Crystal record: Sn2SiGe3 (Cmc21)

This crystal was derived from SiGe (P63mc) by replacing 66.7% of the Si by Sn in an ordered pattern.

Method
Structure relaxed by PBE in our DFT code. Relaxed separately: the machine-learned potential PET-MAD-S 1.6 and r2SCAN (our DFT code).

Computing times, on virtual CPUs of a shared Intel Xeon (Granite Rapids) server
Method | k-points | One run
PBE (our DFT code) | 4×5×5 | 5.1 min on 1 CPU
r2SCAN (our DFT code) | 4×5×5 | 3.2 min on 1 CPU
PBE0 (VASP) | 2×3×3 | not given
PET-MAD-S 1.6 | n/a | under 1 s on 1 CPU
One run is the wall time to compute the 12-atom cell from scratch, at fixed geometry with those k-points, plus any analysis of its bands, orbitals and charges, which differs between methods.

Structure
The crystal is orthorhombic (Cmc21). Its primitive cell in extended XYZ format, in Å:
12
Lattice="0 0 6.9555 -0.0016 7.3204 0 -6.3404 -3.6588 0" pbc="T T T"
Sn -4.192 -2.405 6.08
Sn -2.126 1.173 6.08
Sn -6.329 -1.171 2.602
Sn -4.263 2.407 2.602
Si -0.062 4.916 6.097
Si -2.054 6.065 2.619
Ge -4.063 4.959 3.398
Ge -2.099 1.038 3.398
Ge -0.142 4.962 3.638
Ge -0.015 2.622 6.876
Ge -4.393 2.363 6.876
Ge -1.974 6.019 0.161

Si has 4 Ge at 2.42 to 2.46 Å; Sn has 4 Ge at 2.68 to 2.69 Å.

Properties
Property | PBE | PET-MAD-S 1.6 | r2SCAN
Band gap (eV) | 0.00 | n/a | 0.17
Formation energy (eV/atom) | 0.051 | 0.044 | 0.049
Volume per atom (Å³) | 26.91 | 26.07 | 25.90
Bulk modulus (GPa) | 54 | 58 | n/a

It has no band gap in PBE.

Stability
At 0 K, PBE finds no imaginary vibration at the zone centre. In PBE it is unstable against its elements.